Relaxed structures: C10H9ClN2O

In C10H9ClN2O, every Cl atom was replaced by Br or I. Each began in the structure of C10H9ClN2O, and the atoms and the lattice relaxed within its symmetry.

C10H9ClN2O (P-1), relaxed in HSE06+D3 (VASP):
{"group": "P-1", "cell": {"a": 5.782, "b": 7.55, "c": 11.312, "alpha": 105.6, "beta": 94.86, "gamma": 102.05}, "sites": [["C", "2i", 0.0892, 0.2857, 0.0499], ["C", "2i", 0.286, 0.6878, 0.5112], ["C", "2i", 0.2891, 0.0634, 0.3598], ["C", "2i", 0.2903, 0.41, 0.1458], ["C", "2i", 0.2983, 0.7866, 0.6345], ["C", "2i", 0.3017, 0.1616, 0.4835], ["C", "2i", 0.3515, 0.4208, 0.7446], ["C", "2i", 0.4697, 0.5537, 0.859], ["C", "2i", 0.485, 0.7136, 0.4508], ["C", "2i", 0.4893, 0.0889, 0.3015], ["Cl", "2i", 0.4759, 0.9635, 0.1483], ["H", "2i", 0.0191, 0.8201, 0.915], ["H", "2i", 0.0287, 0.6337, 0.9794], ["H", "2i", 0.0995, 0.5616, 0.2704], ["H", "2i", 0.1186, 0.5936, 0.4616], ["H", "2i", 0.1246, 0.9629, 0.3104], ["H", "2i", 0.1417, 0.7665, 0.68], ["H", "2i", 0.1474, 0.1416, 0.5299], ["H", "2i", 0.157, 0.2133, 0.9684], ["H", "2i", 0.3837, 0.615, 0.9349], ["N", "2i", 0.2512, 0.5078, 0.2581], ["N", "2i", 0.4678, 0.6167, 0.3247], ["O", "2i", 0.1335, 0.3482, 0.7061]]}

C10H9BrN2O (P-1), relaxed in rVV10 (our DFT code):
{"group": "P-1", "cell": {"a": 5.792, "b": 7.439, "c": 11.452, "alpha": 103.54, "beta": 94.91, "gamma": 102.89}, "sites": [["Br", "2i", 0.4822, 0.9606, 0.1447], ["C", "2i", 0.0896, 0.2857, 0.0513], ["C", "2i", 0.28, 0.6808, 0.5053], ["C", "2i", 0.2895, 0.0701, 0.3668], ["C", "2i", 0.2904, 0.7774, 0.6264], ["C", "2i", 0.2917, 0.4103, 0.1454], ["C", "2i", 0.3003, 0.1662, 0.4883], ["C", "2i", 0.3477, 0.4162, 0.7465], ["C", "2i", 0.4661, 0.5476, 0.8588], ["C", "2i", 0.4836, 0.7091, 0.4466], ["C", "2i", 0.4944, 0.0985, 0.311], ["H", "2i", 0.0187, 0.8267, 0.9144], ["H", "2i", 0.0311, 0.6324, 0.9768], ["H", "2i", 0.0984, 0.5599, 0.2664], ["H", "2i", 0.1108, 0.5877, 0.456], ["H", "2i", 0.1233, 0.9694, 0.3182], ["H", "2i", 0.1305, 0.7564, 0.6703], ["H", "2i", 0.143, 0.1444, 0.5334], ["H", "2i", 0.1577, 0.2182, 0.9703], ["H", "2i", 0.3779, 0.6036, 0.9336], ["N", "2i", 0.2486, 0.502, 0.2567], ["N", "2i", 0.4682, 0.6153, 0.3228], ["O", "2i", 0.1281, 0.3393, 0.7084]]}

C10H9BrN2O (P-1), relaxed in r2SCAN+D3(BJ) (our DFT code):
{"group": "P-1", "cell": {"a": 5.773, "b": 7.478, "c": 11.421, "alpha": 103.54, "beta": 95.2, "gamma": 102.41}, "sites": [["Br", "2i", 0.476, 0.9627, 0.1482], ["C", "2i", 0.092, 0.2899, 0.0543], ["C", "2i", 0.2851, 0.681, 0.5049], ["C", "2i", 0.2872, 0.0715, 0.3689], ["C", "2i", 0.2937, 0.4127, 0.1476], ["C", "2i", 0.2962, 0.7772, 0.6256], ["C", "2i", 0.2986, 0.1674, 0.4898], ["C", "2i", 0.3466, 0.418, 0.7454], ["C", "2i", 0.4653, 0.5477, 0.8573], ["C", "2i", 0.4867, 0.7087, 0.4462], ["C", "2i", 0.49, 0.0994, 0.3126], ["H", "2i", 0.0139, 0.8206, 0.9112], ["H", "2i", 0.0295, 0.6292, 0.9732], ["H", "2i", 0.1024, 0.5606, 0.2682], ["H", "2i", 0.1172, 0.5881, 0.4563], ["H", "2i", 0.1223, 0.972, 0.3205], ["H", "2i", 0.1381, 0.7563, 0.6698], ["H", "2i", 0.1428, 0.1463, 0.535], ["H", "2i", 0.1592, 0.2232, 0.9736], ["H", "2i", 0.379, 0.6048, 0.9318], ["N", "2i", 0.2527, 0.5045, 0.2582], ["N", "2i", 0.4707, 0.6151, 0.3232], ["O", "2i", 0.1289, 0.3443, 0.7075]]}

C10H9IN2O (P-1), relaxed in rVV10 (our DFT code):
{"group": "P-1", "cell": {"a": 5.784, "b": 7.664, "c": 11.765, "alpha": 102.2, "beta": 94.71, "gamma": 103.76}, "sites": [["C", "2i", 0.1018, 0.3021, 0.059], ["C", "2i", 0.2848, 0.079, 0.3803], ["C", "2i", 0.2874, 0.6714, 0.4984], ["C", "2i", 0.2932, 0.1714, 0.4971], ["C", "2i", 0.2952, 0.7644, 0.6147], ["C", "2i", 0.3037, 0.4204, 0.1505], ["C", "2i", 0.3345, 0.4143, 0.7439], ["C", "2i", 0.4526, 0.538, 0.8529], ["C", "2i", 0.491, 0.1106, 0.3257], ["C", "2i", 0.492, 0.7035, 0.4413], ["H", "2i", 0.0075, 0.8109, 0.9088], ["H", "2i", 0.019, 0.6178, 0.967], ["H", "2i", 0.1093, 0.5614, 0.2671], ["H", "2i", 0.1193, 0.5774, 0.4515], ["H", "2i", 0.1194, 0.9789, 0.3341], ["H", "2i", 0.1336, 0.74, 0.6569], ["H", "2i", 0.1343, 0.1474, 0.5406], ["H", "2i", 0.1707, 0.2417, 0.9801], ["H", "2i", 0.363, 0.5903, 0.9247], ["I", "2i", 0.4811, 0.964, 0.1496], ["N", "2i", 0.2589, 0.5054, 0.2579], ["N", "2i", 0.4792, 0.6136, 0.3223], ["O", "2i", 0.1141, 0.3408, 0.7065]]}

C10H9IN2O (P-1), relaxed in r2SCAN+D3(BJ) (our DFT code):
{"group": "P-1", "cell": {"a": 5.77, "b": 7.697, "c": 11.744, "alpha": 102.35, "beta": 94.92, "gamma": 103.24}, "sites": [["C", "2i", 0.1047, 0.3055, 0.0618], ["C", "2i", 0.2821, 0.0802, 0.3825], ["C", "2i", 0.2909, 0.1732, 0.4985], ["C", "2i", 0.2937, 0.6711, 0.4981], ["C", "2i", 0.3021, 0.7645, 0.6138], ["C", "2i", 0.3064, 0.422, 0.1523], ["C", "2i", 0.333, 0.4173, 0.7432], ["C", "2i", 0.4514, 0.5389, 0.8519], ["C", "2i", 0.4858, 0.1112, 0.3273], ["C", "2i", 0.496, 0.7027, 0.4408], ["H", "2i", 0.0012, 0.8055, 0.9056], ["H", "2i", 0.017, 0.6151, 0.963], ["H", "2i", 0.1145, 0.5611, 0.2691], ["H", "2i", 0.1182, 0.9813, 0.3367], ["H", "2i", 0.1273, 0.577, 0.452], ["H", "2i", 0.1339, 0.15, 0.5423], ["H", "2i", 0.1426, 0.7401, 0.6564], ["H", "2i", 0.172, 0.2457, 0.983], ["H", "2i", 0.3641, 0.5918, 0.9239], ["I", "2i", 0.4748, 0.965, 0.1532], ["N", "2i", 0.2641, 0.5069, 0.2593], ["N", "2i", 0.4825, 0.6122, 0.3226], ["O", "2i", 0.115, 0.3468, 0.7058]]}
